Relaxed structures from a DFT study of interstitial B in Ga2O3 (C2/m)

They can include metastable forms and reference structures, such as a clean host or a free molecule. Learned potentials proposed many of the starting structures, and made any amorphous part.

A periodic cell (BGa32O48, charge +3), relaxed in r2SCAN:
81
Lattice="7.5168 1.5199 -5.6385 -6.1282 7.5993 -0.0024 4.7396 7.5993 5.6432" pbc="T T T"
O 3.42 6.112 -5.315
Ga 5.246 3.039 -4.608
Ga 5.275 6.084 -4.62
O 7.14 3.036 -4.335
O 1.066 7.564 -4.228
Ga 1.981 9.1 -4.175
Ga 2.116 6.062 -3.982
O 4.891 4.57 -3.466
O 4.925 7.605 -3.453
O 4.914 1.522 -3.424
O 4.785 10.639 -3.213
B 3.505 10.642 -2.681
O 2.786 9.461 -2.442
O 2.787 11.824 -2.446
O 2.622 3.027 -2.192
O 2.556 6.097 -2.195
O 8.733 7.56 -2.177
Ga 5.378 4.572 -1.711
Ga -0.68 6.074 -1.681
Ga 5.416 7.571 -1.689
Ga -0.762 9.106 -1.657
O 0.295 4.542 -1.381
O 6.461 6.047 -1.438
O 0.324 7.627 -1.406
O 6.486 9.049 -1.387
O 0.252 10.641 -1.433
Ga 5.644 10.628 -1.369
O 6.48 12.206 -1.396
Ga 2.19 1.515 -1.06
Ga 2.195 4.542 -1.076
Ga 8.389 9.121 -1.046
Ga 8.291 6.19 -0.913
Ga 2.164 7.473 -0.923
Ga 2.004 10.639 -0.82
O 4.083 4.586 -0.367
O -2.027 6.088 -0.381
O 4.057 7.628 -0.397
O 4.068 10.634 -0.386
O 4.052 13.626 -0.375
O -2.027 9.117 -0.254
O 10.225 9.097 -0.342
O 2.048 3.022 0.334
O -4.085 7.627 0.331
O 1.996 9.089 0.299
O 8.142 10.636 0.327
O 1.989 12.181 0.301
O 2.016 6.046 0.389
O 8.163 7.613 0.391
Ga -2.19 7.522 0.982
Ga 3.942 9.115 1.045
Ga -2.183 10.71 0.98
Ga 3.926 6.082 1.067
Ga 3.951 12.171 1.054
Ga 3.904 15.204 1.083
O 5.83 6.11 1.342
O 5.836 9.148 1.342
O -0.337 4.581 1.411
O -0.322 7.599 1.411
O -0.298 10.628 1.358
O 5.855 12.144 1.356
Ga 0.588 3.05 1.46
Ga 0.689 6.077 1.713
Ga 6.812 7.63 1.688
Ga 0.685 9.108 1.688
Ga 6.865 10.639 1.696
Ga 0.657 12.183 1.678
O 3.583 4.548 2.193
O 3.537 7.611 2.179
O 3.516 10.643 2.154
O 3.554 13.666 2.196
O 1.198 9.119 3.431
O 1.203 12.176 3.411
O 1.198 15.214 3.439
Ga 4.008 10.64 3.929
Ga 4.02 7.612 3.957
Ga -2.108 12.174 3.975
O 5.026 9.132 4.23
O -1.109 13.693 4.265
Ga 0.863 10.667 4.578
Ga 0.811 13.68 4.557
O 2.703 10.656 5.271

A periodic cell (BGa64O96, charge +3), relaxed in r2SCAN:
161
Lattice="0 -12.1589 0 10.8679 0 5.6456 -2.7772 -6.0795 11.2817" pbc="T T T"
O -0.313 -7.57 1.44
O -0.276 -4.561 1.421
O -0.311 -1.553 1.444
Ga 0.6 -12.176 1.485
Ga 0.6 -9.103 1.484
Ga 0.731 -6.07 1.697
Ga 0.733 -3.054 1.696
O 3.55 -7.607 2.204
O 3.534 -4.56 2.229
O 3.544 -1.513 2.203
O 3.404 -10.639 2.451
B 2.12 -10.638 2.961
O 1.405 -11.814 3.212
O 1.407 -9.461 3.21
O 1.205 -6.108 3.479
O 1.2 -3.02 3.479
Ga 4.025 -7.582 3.975
Ga 4.04 -4.562 3.999
Ga 4.024 -1.542 3.972
O -1.036 -13.652 4.236
O -1.035 -7.636 4.231
O 5.086 -12.22 4.274
Ga 4.253 -10.643 4.283
O 5.085 -9.066 4.272
O 5.031 -6.082 4.279
O 5.031 -3.04 4.278
Ga 7 -12.189 4.599
Ga 7 -9.09 4.594
Ga 6.951 -6.07 4.604
Ga 0.84 -4.564 4.62
Ga 6.951 -3.051 4.607
Ga 0.787 -13.808 4.756
Ga 0.787 -7.48 4.755
Ga 0.631 -10.643 4.85
O 2.671 -13.637 5.272
O 8.852 -12.171 5.303
O 2.681 -10.642 5.291
O 8.85 -9.111 5.3
O 2.673 -7.649 5.275
O 8.845 -6.078 5.311
O 2.708 -4.562 5.325
O 8.846 -3.047 5.313
O 0.618 -12.191 5.971
O 6.755 -10.645 5.989
O 0.617 -9.091 5.969
O 6.781 -7.592 5.999
O 6.784 -4.561 6.007
O 6.782 -1.531 6.002
O 0.657 -6.052 6.06
O 0.656 -3.075 6.062
Ga 2.567 -12.169 6.722
Ga 8.606 -10.642 6.683
Ga 2.572 -9.109 6.723
Ga 8.64 -7.578 6.697
Ga 2.562 -6.059 6.747
Ga 8.674 -4.563 6.705
Ga 2.562 -3.064 6.744
Ga 8.641 -1.548 6.7
O -1.676 -13.697 7.012
O 4.463 -12.142 6.998
O -1.652 -10.64 6.964
O 10.506 -10.64 6.972
O 4.467 -9.134 7
O -1.675 -7.584 7.009
O 4.453 -6.084 7.031
O -1.691 -4.562 7.042
O 4.453 -3.031 7.029
Ga 5.458 -13.671 7.314
Ga -0.724 -12.175 7.344
Ga -0.724 -9.107 7.344
Ga 5.461 -7.601 7.315
Ga 5.457 -4.557 7.315
Ga -0.704 -15.213 7.354
Ga 5.477 -10.639 7.36
Ga -0.703 -6.069 7.353
O 2.173 -13.676 7.846
O 8.288 -12.171 7.843
O 2.144 -10.639 7.831
O 8.283 -9.113 7.843
O 2.175 -7.604 7.849
O 8.306 -6.076 7.872
O 2.181 -4.561 7.909
O 8.308 -3.05 7.874
O -0.174 -15.202 9.105
O 5.915 -13.668 9.09
O -0.194 -12.154 9.087
O 5.954 -10.641 9.114
O -0.195 -9.127 9.086
O 5.914 -7.611 9.092
O -0.175 -6.081 9.105
O 5.91 -4.561 9.091
Ga 2.669 -13.671 9.62
Ga 8.736 -12.176 9.613
Ga 2.626 -10.641 9.62
Ga 8.734 -9.109 9.613
Ga 2.67 -7.611 9.624
Ga 8.803 -6.088 9.634
Ga 8.805 -3.045 9.636
Ga 2.663 -4.56 9.682
O 9.762 -10.643 9.842
O 3.643 -15.192 9.946
O 3.647 -12.145 9.889
O 3.647 -9.137 9.892
O 9.808 -4.566 9.938
O 3.641 -6.088 9.951
Ga -0.56 -16.72 10.233
Ga 5.568 -15.197 10.239
Ga -0.563 -13.667 10.232
Ga -0.563 -7.616 10.233
Ga 5.566 -6.084 10.24
Ga 5.55 -12.16 10.262
Ga -0.577 -10.641 10.259
Ga 5.55 -9.122 10.263
O 7.463 -15.192 10.934
O 1.323 -13.665 10.923
O 7.45 -12.167 10.947
O 1.307 -10.639 10.941
O 7.449 -9.114 10.948
O 1.322 -7.614 10.925
O 7.462 -6.091 10.934
O 1.329 -16.719 11.046
O -0.717 -15.22 11.641
O 5.381 -13.683 11.645
O -0.737 -9.11 11.649
O 5.381 -7.597 11.648
O -0.717 -6.057 11.642
O 5.393 -4.561 11.641
O -0.738 -12.174 11.65
O 5.389 -10.64 11.655
Ga 1.184 -15.116 12.273
Ga 7.266 -13.683 12.34
Ga 1.146 -12.141 12.341
Ga 7.271 -10.641 12.346
Ga 1.149 -9.138 12.341
Ga 7.266 -7.597 12.34
Ga 1.184 -6.161 12.273
Ga 7.275 -4.561 12.326
O 3.034 -15.213 12.718
O 3.046 -12.157 12.663
O 3.048 -9.112 12.666
O 3.031 -6.06 12.726
Ga 4.082 -16.716 12.964
Ga 4.048 -13.673 12.956
Ga 4.047 -10.635 12.957
Ga 4.052 -7.595 12.961
O 6.911 -15.204 13.489
O 6.95 -12.163 13.503
O 6.954 -9.119 13.502
O 6.911 -6.077 13.49
O 4.534 -16.719 14.742
O 4.553 -13.66 14.719
O 4.531 -10.639 14.727
O 4.558 -7.619 14.724
Ga 7.39 -15.208 15.252
Ga 7.397 -12.167 15.284
Ga 7.397 -9.12 15.285
Ga 7.391 -6.081 15.254
O 8.399 -16.723 15.565
O 8.397 -13.696 15.584
O 8.399 -10.643 15.559
O 8.398 -7.591 15.586

A periodic cell (BGa32O48, charge +3), relaxed in r2SCAN:
81
Lattice="7.5168 1.5199 -5.6385 -6.1282 7.5993 -0.0024 4.7396 7.5993 5.6432" pbc="T T T"
O 3.401 5.997 -5.286
Ga 5.62 2.98 -4.911
Ga 5.269 6.087 -4.622
O 7.305 2.985 -4.176
O 1.073 7.523 -4.25
Ga 2.042 5.945 -3.99
Ga 8.271 4.551 -3.941
Ga 2.135 9.007 -3.942
Ga 3.496 3.003 -3.564
O 4.915 7.553 -3.455
O 4.823 1.624 -3.407
O 4.811 4.375 -3.392
O 2.037 3.01 -2.469
O 2.523 6.016 -2.219
O 8.71 7.586 -2.221
O 2.591 9.076 -2.18
O 2.612 12.146 -2.184
Ga -0.745 6.096 -1.689
Ga 5.438 7.568 -1.702
Ga 5.423 10.6 -1.687
Ga 5.464 4.538 -1.624
Ga -0.668 9.114 -1.623
O 6.439 6.051 -1.411
O 0.289 7.594 -1.414
O 6.424 9.085 -1.408
O 0.327 10.624 -1.378
O 6.409 12.122 -1.406
O 0.269 4.621 -1.283
Ga 8.336 6.076 -1.067
Ga 2.195 7.569 -1.066
Ga 8.327 9.102 -1.086
Ga 2.217 10.618 -1.05
Ga 2.116 1.417 -0.943
Ga 2.135 4.633 -0.945
O 4.043 4.498 -0.425
O -2.068 6.075 -0.378
O 4.106 7.55 -0.392
O 10.294 9.021 -0.377
O -2.1 9.161 -0.437
O 4.088 10.608 -0.36
O 4.113 13.657 -0.393
O 1.994 3.03 0.28
O 8.315 10.595 0.257
O 2.024 6.1 0.376
O -4.099 7.534 0.354
O 8.171 7.608 0.353
O 2.063 9.128 0.383
O 2.068 12.118 0.382
Ga 3.947 9.036 0.908
Ga 3.946 12.194 0.916
Ga 3.937 6.063 1.032
Ga -2.219 7.569 1.045
Ga -2.196 10.613 1.012
Ga 3.923 15.143 0.991
O 5.851 6.117 1.332
O -0.319 7.593 1.338
O 5.888 9.326 1.333
O -0.298 10.645 1.35
O 5.881 11.908 1.342
O -0.347 4.498 1.426
Ga 6.799 7.686 1.634
Ga 0.648 6.057 1.662
Ga 0.686 9.113 1.652
Ga 0.695 12.177 1.655
B 5.709 10.615 2.035
O 3.545 4.54 2.143
O 3.648 7.613 2.155
O -2.59 9.099 2.167
O 3.606 13.641 2.165
O 4.205 10.617 2.275
O 1.238 9.113 3.408
O 1.235 12.111 3.417
O 1.108 15.225 3.416
Ga 4.083 7.522 3.911
Ga -2.092 12.112 3.904
Ga 4.107 10.663 4.13
O -1.07 13.608 4.222
O 4.967 9.064 4.402
Ga 0.816 13.634 4.548
Ga 0.774 10.607 4.57
O 2.734 10.664 5.318

A periodic cell (BGa32O48, charge +1), relaxed in r2SCAN:
81
Lattice="7.5168 1.5199 -5.6385 -6.1282 7.5993 -0.0024 4.7396 7.5993 5.6432" pbc="T T T"
O 3.38 6.127 -5.225
Ga 5.3 3.075 -4.495
Ga 5.317 6.106 -4.495
O 7.226 3.059 -4.233
O 1.082 7.619 -4.241
Ga 8.249 4.576 -3.962
Ga 2.114 9.13 -3.991
Ga 2.03 6.074 -3.946
O 4.92 1.53 -3.4
O 4.984 7.616 -3.361
O 4.92 4.581 -3.344
O 2.677 3.062 -2.204
O 2.524 6.055 -2.177
O 8.713 7.635 -2.15
O 2.595 9.104 -2.225
O 2.587 12.163 -2.187
Ga -0.673 9.087 -1.655
Ga 5.488 10.704 -1.671
Ga 5.453 4.557 -1.608
Ga -0.727 5.987 -1.632
Ga 5.521 7.618 -1.626
O 0.266 4.444 -1.381
O 0.268 7.534 -1.377
O 6.488 9.178 -1.358
O 0.303 10.623 -1.362
O 6.481 12.221 -1.383
O 6.455 6.079 -1.307
Ga 2.171 7.59 -1.079
Ga 2.2 10.631 -1.089
Ga 2.408 1.525 -1.031
Ga 2.187 4.529 -1.039
Ga 8.361 6.078 -1.025
Ga 8.365 9.089 -0.939
O 4.13 10.668 -0.386
O 4.108 4.58 -0.326
O -2.013 6.065 -0.287
O 4.144 7.589 -0.328
O -1.952 9.136 -0.294
O 10.217 9.116 -0.261
O 4.117 13.681 -0.336
O -2.076 3.13 -0.154
O 2.011 9.102 0.23
O 8.157 10.662 0.311
O 2.094 3.102 0.401
O 2.066 6.125 0.389
O -4.017 7.573 0.414
O 8.167 7.588 0.403
O 2.032 12.17 0.371
Ga 4.03 9.138 0.817
Ga 3.942 6.037 0.975
Ga 3.899 12.165 1.024
Ga -2.179 7.591 1.096
Ga -2.204 10.685 1.099
Ga 3.926 15.198 1.1
O -0.26 4.586 1.436
O -0.279 7.612 1.425
O 5.856 9.129 1.414
O -0.299 10.71 1.401
O 5.79 12.12 1.41
O 5.796 6.135 1.461
Ga 0.658 9.166 1.501
Ga 0.742 6.1 1.706
Ga 6.862 7.616 1.739
Ga 6.861 10.649 1.695
Ga 0.72 12.216 1.71
O 3.328 10.45 2.084
O 3.567 4.639 2.244
O -2.531 9.15 2.222
O 3.576 13.633 2.223
O 3.371 7.991 2.337
B 2.864 9.311 2.993
O 1.408 9.23 3.263
O 1.203 12.204 3.485
O 1.323 15.18 3.463
Ga -2.056 12.246 4.007
Ga 4.104 7.762 4.128
Ga 4.066 10.445 4.232
O -1.079 13.781 4.257
O 5.337 9.094 4.448
Ga 0.838 10.75 4.7
Ga 0.838 13.723 4.656

A periodic cell (BGa32O48, charge +3), relaxed in HSE06:
81
Lattice="7.5168 1.5199 -5.6385 -6.1282 7.5993 -0.0024 4.7396 7.5993 5.6432" pbc="T T T"
O 3.402 6.108 -5.304
Ga 5.22 2.993 -4.597
Ga 5.208 6.11 -4.604
O 7.103 2.961 -4.259
O 1.098 7.608 -4.273
Ga 7.808 4.575 -4.08
Ga 2.076 6.088 -3.988
Ga 2.094 9.122 -3.996
O 4.904 7.668 -3.457
O 4.898 1.49 -3.412
O 4.962 4.563 -3.441
O 2.764 12.174 -2.476
O 2.571 6.091 -2.212
O 8.685 7.594 -2.22
O 2.541 9.151 -2.218
O 2.494 3.036 -2.068
Ga 5.44 4.578 -1.687
Ga -0.698 6.062 -1.681
Ga 5.45 7.603 -1.71
Ga -0.637 9.101 -1.701
Ga 5.489 10.659 -1.58
Ga 5.489 13.66 -1.578
O 6.461 6.073 -1.435
O 0.306 7.576 -1.357
O 6.428 9.123 -1.417
O 0.311 10.659 -1.378
O 0.279 4.539 -1.316
O 6.487 12.158 -1.319
Ga 2.165 1.429 -1.099
Ga 2.167 4.636 -1.066
Ga 2.221 7.619 -1.086
Ga 8.356 6.142 -1.016
Ga 8.33 9.106 -1.035
Ga 2.221 10.587 -0.999
O -2.061 6.103 -0.404
O 4.117 7.592 -0.391
O 4.096 10.65 -0.359
O 4.098 13.659 -0.359
O 4.106 4.55 -0.333
O -2.006 9.13 -0.348
O 10.192 9.078 -0.347
O 2.056 12.165 0.236
O 2.056 6.04 0.381
O 8.143 7.574 0.357
O -4.073 7.674 0.352
O 2.074 9.083 0.351
O 8.137 10.619 0.395
O 2.021 3.062 0.827
Ga -1.849 10.631 0.804
Ga -2.19 7.533 0.931
Ga 3.936 6.158 0.961
Ga 3.965 12.155 1.043
Ga 3.95 9.124 1.061
Ga 3.92 15.195 1.066
O -0.425 4.664 1.359
O 5.807 6.02 1.372
O -0.327 7.644 1.401
O 5.839 9.123 1.398
O -0.135 10.629 1.397
O 5.853 12.146 1.426
Ga 6.79 7.577 1.637
Ga 0.812 12.185 1.643
Ga 0.678 6.102 1.658
Ga 0.799 9.074 1.701
Ga 6.835 10.63 1.737
O 3.589 7.575 2.195
O 3.555 10.643 2.191
B -3.603 10.657 2.242
O 3.575 13.657 2.193
O 3.431 4.243 2.323
O -2.707 9.458 2.32
O 1.209 12.15 3.416
O 1.147 15.17 3.404
O 1.212 9.092 3.467
Ga 4.006 7.593 3.99
Ga 4.006 10.634 3.965
O -1.095 13.68 4.219
O 5.002 9.119 4.31
Ga 0.809 13.649 4.536
Ga 0.855 10.629 4.587
O 2.694 10.64 5.297

A periodic cell (BGa32O48, charge +1), relaxed in HSE06:
81
Lattice="7.5168 1.5199 -5.6385 -6.1282 7.5993 -0.0024 4.7396 7.5993 5.6432" pbc="T T T"
O 3.418 6.092 -5.309
Ga 5.222 3.042 -4.584
Ga 5.292 6.035 -4.614
O 7.088 3.119 -4.423
O 1.095 7.659 -4.312
Ga 2.041 9.227 -4.35
Ga 8.188 4.516 -3.954
Ga 2.117 6.161 -3.979
O 4.941 7.575 -3.466
O 4.951 1.519 -3.414
O 4.901 4.558 -3.423
O 4.621 10.327 -3.144
B 3.388 9.697 -2.969
O 2.566 3.029 -2.194
O 2.537 6.133 -2.185
O 8.676 7.584 -2.219
O 2.51 12.114 -2.163
O 2.996 9.214 -1.781
Ga 5.45 4.552 -1.688
Ga -0.602 6.085 -1.664
Ga 5.389 7.565 -1.667
Ga -0.68 9.115 -1.661
O 6.416 6.07 -1.38
O 0.363 7.636 -1.361
O 0.316 10.627 -1.366
Ga 5.44 10.588 -1.429
O 6.39 12.127 -1.396
O 0.324 4.539 -1.339
O 6.409 9.059 -1.331
Ga 2.222 1.465 -1.162
Ga 2.207 4.565 -1.074
Ga 8.332 6.086 -1.048
Ga 8.328 9.089 -1.049
Ga 2.235 7.566 -0.919
Ga 2.164 10.722 -0.819
O 4.082 4.556 -0.403
O -1.982 6.032 -0.421
O 10.19 9.103 -0.361
O 4.071 13.667 -0.354
O 4.107 7.537 -0.289
O -2.009 9.105 -0.302
O 4.114 10.732 -0.16
O -4.032 7.531 0.061
O 8.166 7.585 0.332
O 2.048 2.982 0.395
O 2.018 6.06 0.389
O 8.125 10.628 0.366
O 1.997 12.182 0.432
O 2.005 9.134 0.45
Ga -2.193 7.467 0.888
Ga -2.225 10.726 0.901
Ga 3.919 15.213 1.044
Ga 3.907 6.094 1.088
Ga 3.959 12.19 1.144
Ga 3.905 9.157 1.156
O -0.314 4.524 1.387
O 5.8 6.069 1.363
O -0.351 7.577 1.393
O 5.817 9.145 1.381
O -0.386 10.592 1.396
O 5.877 12.216 1.426
Ga 6.795 7.601 1.574
Ga 0.655 6.046 1.668
Ga 0.637 9.091 1.706
Ga 6.811 10.664 1.685
Ga 0.61 12.135 1.664
O 3.569 4.523 2.187
O 3.535 7.607 2.226
O 3.633 13.713 2.228
O 3.573 10.669 2.3
O 1.219 15.181 3.296
O 1.117 12.116 3.406
O 1.109 9.1 3.459
Ga 4.01 7.576 3.982
Ga -2.124 12.132 3.975
Ga 4.045 10.621 4.06
O -1.123 13.652 4.215
O 5.037 9.082 4.252
Ga 0.822 13.658 4.456
Ga 0.786 10.635 4.602
O 2.647 10.653 5.274

A periodic cell (BGa32O48, net moment 1 μB), relaxed in HSE06:
81
Lattice="7.5168 1.5199 -5.6385 -6.1282 7.5993 -0.0024 4.7396 7.5993 5.6432" pbc="T T T"
O 3.413 6.09 -5.312
Ga 5.224 3.042 -4.586
Ga 5.286 6.036 -4.613
O 7.097 3.116 -4.419
O 1.093 7.653 -4.311
Ga 2.045 9.219 -4.341
Ga 8.19 4.524 -3.952
Ga 2.119 6.157 -3.975
O 4.931 7.578 -3.469
O 4.948 1.52 -3.423
O 4.896 4.555 -3.425
O 4.613 10.318 -3.139
B 3.397 9.67 -2.964
O 2.571 3.033 -2.195
O 2.547 6.134 -2.185
O 8.682 7.583 -2.217
O 2.517 12.113 -2.162
O 3 9.208 -1.766
Ga 5.448 4.548 -1.688
Ga -0.608 6.091 -1.666
Ga 5.386 7.561 -1.669
Ga -0.688 9.116 -1.666
O 6.42 6.067 -1.386
O 0.365 7.64 -1.369
O 0.322 10.624 -1.375
Ga 5.437 10.59 -1.436
O 6.392 12.13 -1.405
O 0.323 4.545 -1.345
O 6.409 9.06 -1.342
Ga 2.222 1.468 -1.163
Ga 2.207 4.567 -1.074
Ga 8.326 9.088 -1.051
Ga 8.334 6.084 -1.048
Ga 2.236 7.568 -0.916
Ga 2.165 10.72 -0.816
O 4.085 4.557 -0.398
O -1.988 6.029 -0.423
O 10.193 9.104 -0.356
O 4.075 13.671 -0.35
O 4.113 7.534 -0.283
O -2.015 9.103 -0.303
O 4.117 10.734 -0.156
O -4.041 7.531 0.058
O 8.162 7.587 0.329
O 2.038 2.986 0.391
O 2.016 6.061 0.386
O 8.122 10.629 0.36
O 2 12.189 0.43
O 2.008 9.137 0.452
Ga -2.191 7.471 0.881
Ga -2.228 10.722 0.904
Ga 3.918 15.213 1.041
Ga 3.905 6.095 1.09
Ga 3.956 12.193 1.145
Ga 3.904 9.157 1.16
O -0.321 4.528 1.391
O 5.8 6.068 1.37
O -0.352 7.577 1.399
O 5.817 9.145 1.387
O -0.386 10.591 1.401
O 5.872 12.216 1.431
Ga 6.795 7.6 1.575
Ga 0.659 6.046 1.671
Ga 0.641 9.091 1.71
Ga 6.814 10.666 1.684
Ga 0.615 12.132 1.664
O 3.556 4.525 2.187
O 3.53 7.607 2.23
O 3.625 13.717 2.227
O 3.568 10.672 2.3
O 1.224 15.181 3.298
O 1.127 12.114 3.406
O 1.121 9.1 3.462
Ga 4.011 7.578 3.985
Ga -2.128 12.134 3.97
Ga 4.045 10.626 4.059
O 5.039 9.087 4.242
O -1.118 13.652 4.207
Ga 0.82 13.656 4.454
Ga 0.788 10.634 4.601
O 2.651 10.652 5.278

A periodic cell (BGa32O48, charge -1), relaxed in HSE06:
81
Lattice="7.5168 1.5199 -5.6385 -6.1282 7.5993 -0.0024 4.7396 7.5993 5.6432" pbc="T T T"
O 3.403 6.092 -5.258
Ga 5.281 3.046 -4.607
Ga 5.286 6.078 -4.565
O 0.979 7.489 -4.485
O 7.189 3.048 -4.385
Ga 1.985 9.039 -4.241
Ga 8.201 4.521 -3.959
Ga 2.066 6.105 -3.955
O 4.981 1.516 -3.46
O 4.984 4.545 -3.417
O 4.948 7.628 -3.407
B 2.76 8.749 -2.443
O 2.546 2.98 -2.212
O 2.574 5.875 -2.221
O 8.626 7.637 -2.217
O 2.512 12.213 -2.182
O 3.462 9.795 -2.038
Ga -0.746 6.024 -1.65
Ga -0.655 9.086 -1.695
Ga 5.279 10.626 -1.661
Ga 5.467 4.519 -1.65
Ga 5.413 7.602 -1.612
O 6.403 6.073 -1.367
O 0.231 7.524 -1.391
O 6.364 9.147 -1.351
O 0.386 10.596 -1.44
O 6.353 12.151 -1.359
O 0.268 4.525 -1.329
Ga 2.233 1.472 -1.101
Ga 8.311 6.124 -1.063
Ga 2.182 7.422 -1.056
Ga 8.272 9.153 -1.063
Ga 2.194 4.459 -1.038
Ga 2.25 10.759 -0.854
O 4.117 4.516 -0.363
O -2.005 9.122 -0.424
O 10.165 9.145 -0.386
O 4.028 13.707 -0.388
O -2.05 6.047 -0.328
O 4.187 7.562 -0.224
O 4.185 10.795 -0.106
O -4.063 7.609 0.202
O 2.041 6.042 0.35
O 8.118 7.63 0.34
O 2.038 3.016 0.376
O 2.054 9.23 0.414
O 8.124 10.652 0.378
O 2.021 12.231 0.401
Ga -2.181 7.617 1.013
Ga -2.164 10.668 1.008
Ga 3.848 15.184 1.019
Ga 3.938 6.093 1.07
Ga 3.897 9.15 1.101
Ga 3.94 12.181 1.146
O -0.256 7.589 1.319
O -0.249 10.684 1.308
O -0.306 4.541 1.388
O 5.833 6.075 1.404
O 5.805 9.129 1.428
O 5.829 12.183 1.452
Ga 0.689 6.061 1.644
Ga 6.789 7.609 1.64
Ga 0.671 9.141 1.662
Ga 6.784 10.652 1.67
Ga 0.703 12.179 1.701
O -2.304 9.165 2.113
O 3.579 4.573 2.202
O 3.505 7.604 2.224
O 3.514 13.677 2.225
O 3.521 10.651 2.309
O 1.093 9.145 3.445
O 1.209 15.165 3.371
O 1.136 12.149 3.47
Ga 3.997 7.594 3.974
Ga -2.118 12.166 3.993
Ga 4.018 10.602 4.052
O -1.104 13.689 4.213
O 5.031 9.085 4.254
Ga 0.742 10.642 4.621
Ga 0.81 13.683 4.569
O 2.647 10.639 5.303

A periodic cell (BGa32O48, charge +3), relaxed in DD-RSH-CAM:
81
Lattice="7.5168 1.5199 -5.6385 -6.1282 7.5993 -0.0024 4.7396 7.5993 5.6432" pbc="T T T"
O 3.417 6.108 -5.294
Ga 5.24 2.993 -4.604
Ga 5.229 6.095 -4.615
O 7.125 2.97 -4.28
O 1.113 7.613 -4.281
Ga 7.831 4.573 -4.053
Ga 2.077 6.091 -3.997
Ga 2.097 9.129 -3.997
O 4.948 7.654 -3.475
O 4.949 1.492 -3.42
O 5.013 4.559 -3.446
O 2.759 12.178 -2.46
O 2.538 6.101 -2.215
O 8.643 7.597 -2.212
O 2.505 9.157 -2.211
O 2.462 3.032 -2.064
Ga 5.444 4.577 -1.681
Ga -0.686 6.066 -1.685
Ga 5.456 7.607 -1.721
Ga -0.631 9.108 -1.698
Ga 5.487 10.662 -1.566
Ga 5.489 13.655 -1.566
O 6.454 6.074 -1.432
O 0.301 7.582 -1.352
O 6.418 9.125 -1.409
O 0.313 10.664 -1.383
O 0.28 4.544 -1.318
O 6.479 12.157 -1.294
Ga 2.159 1.411 -1.109
Ga 2.165 4.647 -1.079
Ga 2.213 7.628 -1.087
Ga 8.347 6.151 -0.995
Ga 8.323 9.112 -1.032
Ga 2.215 10.585 -0.976
O -2.064 6.092 -0.428
O 4.109 7.595 -0.416
O -2.011 9.127 -0.357
O 10.188 9.08 -0.364
O 4.086 10.651 -0.356
O 4.089 13.663 -0.359
O 4.096 4.549 -0.343
O 2.053 12.165 0.257
O 2.062 6.044 0.382
O 8.149 7.575 0.369
O -4.061 7.673 0.358
O 2.074 9.091 0.369
O 8.15 10.616 0.411
Ga -1.902 10.628 0.812
O 2.047 3.062 0.871
Ga 3.943 6.181 0.93
Ga -2.178 7.508 0.898
Ga 3.969 12.16 1.047
Ga 3.954 9.137 1.064
Ga 3.934 15.198 1.059
O -0.404 4.652 1.344
O 5.803 6.023 1.357
O -0.323 7.634 1.39
O 5.847 9.123 1.393
O -0.166 10.625 1.374
O 5.862 12.149 1.425
Ga 6.784 7.574 1.632
Ga 0.778 12.173 1.635
Ga 0.68 6.096 1.658
Ga 0.771 9.08 1.695
Ga 6.832 10.632 1.734
O 3.625 7.583 2.182
O 3.596 10.649 2.197
O 3.617 13.663 2.189
B -3.595 10.66 2.279
O -2.705 9.473 2.356
O -2.695 11.834 2.354
O 1.159 12.139 3.409
O 1.112 15.155 3.401
O 1.163 9.096 3.464
Ga 4.01 7.587 3.982
Ga 4.022 10.634 3.973
O -1.104 13.676 4.224
O 5.001 9.11 4.301
Ga 0.8 13.632 4.532
Ga 0.847 10.625 4.591
O 2.687 10.636 5.277

A periodic cell (BGa32O48, charge +1), relaxed in DD-RSH-CAM:
81
Lattice="7.5168 1.5199 -5.6385 -6.1282 7.5993 -0.0024 4.7396 7.5993 5.6432" pbc="T T T"
O 3.424 6.085 -5.294
Ga 5.24 3.041 -4.593
Ga 5.301 6.028 -4.623
O 7.106 3.113 -4.426
Ga 2.046 9.213 -4.359
O 1.096 7.649 -4.337
Ga 8.191 4.517 -3.951
Ga 2.108 6.156 -3.98
O 4.981 7.56 -3.474
O 4.99 1.519 -3.422
O 4.945 4.551 -3.432
O 4.601 10.265 -3.105
B 3.38 9.655 -2.941
O 2.529 3.029 -2.188
O 2.496 6.135 -2.182
O 8.639 7.589 -2.217
O 2.478 12.118 -2.153
O 2.936 9.224 -1.761
Ga 5.461 4.554 -1.695
Ga -0.604 6.088 -1.669
Ga 5.403 7.562 -1.671
Ga -0.675 9.117 -1.662
O 6.416 6.069 -1.376
O 0.354 7.637 -1.353
Ga 5.432 10.582 -1.424
O 6.375 12.122 -1.393
O 0.317 4.547 -1.334
O 6.403 9.06 -1.32
O 0.305 10.628 -1.348
Ga 2.217 1.463 -1.159
Ga 2.196 4.57 -1.075
Ga 8.33 6.091 -1.046
Ga 8.32 9.09 -1.043
Ga 2.227 7.566 -0.907
Ga 2.154 10.727 -0.803
O 4.077 4.563 -0.429
O -1.988 6.038 -0.433
O 10.186 9.103 -0.375
O 4.067 13.666 -0.375
O 4.101 7.532 -0.312
O -2.014 9.109 -0.312
O 4.106 10.729 -0.158
O -4.026 7.533 0.061
O 8.173 7.587 0.339
O 2.059 2.994 0.413
O 2.025 6.071 0.399
O 8.138 10.629 0.38
O 2.002 12.177 0.447
O 2.012 9.138 0.48
Ga -2.192 7.461 0.884
Ga -2.208 10.752 0.866
Ga 3.925 15.211 1.033
Ga 3.918 6.11 1.076
Ga 3.968 12.19 1.135
Ga 3.911 9.168 1.158
O -0.303 4.524 1.379
O 5.81 6.071 1.351
O -0.352 7.58 1.391
O 5.825 9.146 1.379
O -0.383 10.596 1.394
O 5.884 12.21 1.419
Ga 6.794 7.602 1.57
Ga 0.651 6.049 1.667
Ga 0.63 9.093 1.712
Ga 6.813 10.662 1.684
Ga 0.608 12.139 1.668
O 3.61 4.535 2.17
O 3.577 7.614 2.219
O 3.67 13.713 2.217
O 3.612 10.675 2.302
O 1.186 15.181 3.299
O 1.075 12.117 3.416
O 1.071 9.102 3.468
Ga 4.015 7.579 3.98
Ga -2.117 12.132 3.964
Ga 4.054 10.626 4.064
O -1.128 13.654 4.213
O 5.033 9.084 4.259
Ga 0.813 13.66 4.463
Ga 0.778 10.634 4.612
O 2.646 10.653 5.263
